Relaxed structures: BaPtCdGa2

A uniaxial stress strained BaPtCdGa2 along [110]. Positive strain is tensile. The atoms and the rest of the lattice relaxed, so that the only stress is the imposed one.

BaPtCdGa2 (I-4m2), relaxed in PBEsol (VASP):
{"group": "I-4m2", "cell": {"a": 4.544, "c": 10.796}, "sites": [["Ba", "2a", 0, 0, 0], ["Cd", "2d", 0, 0.5, 0.75], ["Ga", "4e", 0, 0, 0.3728], ["Pt", "2c", 0, 0.5, 0.25]]}

BaPtCdGa2 (I-4m2), -0.75% uniaxial strain along [110], relaxed in r2SCAN (VASP):
{"group": "F222", "cell": {"a": 6.46, "b": 6.522, "c": 10.946}, "sites": [["Ba", "4a", 0, 0, 0], ["Cd", "4d", 0.25, 0.25, 0.75], ["Ga", "8g", 0, 0, 0.3705], ["Pt", "4c", 0.25, 0.25, 0.25]]}

BaPtCdGa2 (I-4m2), -0.75% uniaxial strain along [110], relaxed in PBEsol (VASP):
{"group": "F222", "cell": {"a": 6.378, "b": 6.437, "c": 10.845}, "sites": [["Ba", "4a", 0, 0, 0], ["Cd", "4d", 0.25, 0.25, 0.75], ["Ga", "8g", 0, 0, 0.3731], ["Pt", "4c", 0.25, 0.25, 0.25]]}

BaPtCdGa2 (I-4m2), -1.5% uniaxial strain along [110], relaxed in r2SCAN (VASP):
{"group": "F222", "cell": {"a": 6.411, "b": 6.54, "c": 10.984}, "sites": [["Ba", "4a", 0, 0, 0], ["Cd", "4d", 0.25, 0.25, 0.75], ["Ga", "8g", 0, 0, 0.3705], ["Pt", "4c", 0.25, 0.25, 0.25]]}

BaPtCdGa2 (I-4m2), -1.5% uniaxial strain along [110], relaxed in PBEsol (VASP):
{"group": "F222", "cell": {"a": 6.33, "b": 6.442, "c": 10.904}, "sites": [["Ba", "4a", 0, 0, 0], ["Cd", "4d", 0.25, 0.25, 0.75], ["Ga", "8g", 0, 0, 0.3734], ["Pt", "4c", 0.25, 0.25, 0.25]]}

BaPtCdGa2 (I-4m2), -2.25% uniaxial strain along [110], relaxed in r2SCAN (VASP) (doubtful):
{"group": "F222", "cell": {"a": 6.362, "b": 6.553, "c": 11.032}, "sites": [["Ba", "4a", 0, 0, 0], ["Cd", "4d", 0.25, 0.25, 0.75], ["Ga", "8g", 0, 0, 0.3706], ["Pt", "4c", 0.25, 0.25, 0.25]]}

BaPtCdGa2 (I-4m2), -2.25% uniaxial strain along [110], relaxed in PBEsol (VASP):
{"group": "F222", "cell": {"a": 6.282, "b": 6.435, "c": 10.986}, "sites": [["Ba", "4a", 0, 0, 0], ["Cd", "4d", 0.25, 0.25, 0.75], ["Ga", "8g", 0, 0, 0.3738], ["Pt", "4c", 0.25, 0.25, 0.25]]}

BaPtCdGa2 (I-4m2), -2.25% uniaxial strain along [110], other dimensions held, relaxed in r2SCAN (VASP):
{"group": "F222", "cell": {"a": 6.362, "b": 6.509, "c": 10.897}, "sites": [["Ba", "4a", 0, 0, 0], ["Cd", "4d", 0.25, 0.25, 0.75], ["Ga", "8g", 0, 0, 0.372], ["Pt", "4c", 0.25, 0.25, 0.25]]}

BaPtCdGa2 (I-4m2), -2.25% uniaxial strain along [110], other dimensions held, relaxed in PBEsol (VASP):
{"group": "F222", "cell": {"a": 6.282, "b": 6.426, "c": 10.796}, "sites": [["Ba", "4a", 0, 0, 0], ["Cd", "4d", 0.25, 0.25, 0.75], ["Ga", "8g", 0, 0, 0.3745], ["Pt", "4c", 0.25, 0.25, 0.25]]}
